Orthorhombic Zn2InPN4 from first principles

The starting structure is a calculated one from the Alexandria database (agm004852960).

How was it computed?
We optimised the atoms and lattice with plane-wave PBEsol in VASP, keeping the symmetry. We then ran the hybrid HSE06 (VASP) on the result. For comparison we relaxed it with the machine-learned potential PET-MAD-S 1.6.

Computing times, on virtual CPUs of a shared Intel Xeon server
Method | k-points | One run
PBEsol (VASP) | 4×5×5 | not given
r2SCAN (GPAW) | 4×5×5 | 71 min on 8 CPUs
mBEEF (VASP) | 4×5×5 | not given
r2SCANh (VASP) | 3×3×3 | not given
HSE06 (VASP) | 3×3×3 | not given
PET-MAD-S 1.6 | n/a | under 1 s on 1 CPU
One run is the wall time to compute the 16-atom cell from scratch, at fixed geometry with those k-points, plus any analysis of its bands, orbitals and charges, which differs between methods.

The formation energy's elemental references include orthorhombic P.

Where are the atoms?
data_Zn2InPN4
_symmetry_space_group_name_H-M 'Pmn21'
_symmetry_Int_Tables_number 31
_cell_length_a 6.375
_cell_length_b 5.501
_cell_length_c 5.226
_cell_angle_alpha 90
_cell_angle_beta 90
_cell_angle_gamma 90
loop_
_atom_site_label
_atom_site_fract_x
_atom_site_fract_y
_atom_site_fract_z
N1 0 0.6099 0.0905
N2 0 0.3041 0.6828
N3 0.2101 0.1767 0.1145
P1 0 0.3193 0.999
Zn1 0.2522 0.1699 0.4996
In1 0 0.6527 0.501

Zn has 4 N at 2.01 to 2.05 Å; In has 4 N at 2.14 to 2.16 Å; P has 4 N at 1.65 to 1.67 Å.

What does the calculation predict?
Property | PBEsol | HSE06 | PET-MAD-S 1.6
Band gap (eV) | 1.48 | 2.87 | n/a
Formation energy (eV/atom) | −0.424 | n/a | −0.494
Volume per atom (Å³) | 11.45 | n/a | 11.52
Bulk modulus (GPa) | 177 | n/a | 175
Shear modulus (GPa) | 85 | n/a | 85

In PBEsol the gap is direct; the valence edge is mainly N p; the conduction edge is mainly N s and In s.

What is known of its stability?
At 0 K, PBEsol finds no imaginary vibration at the zone centre.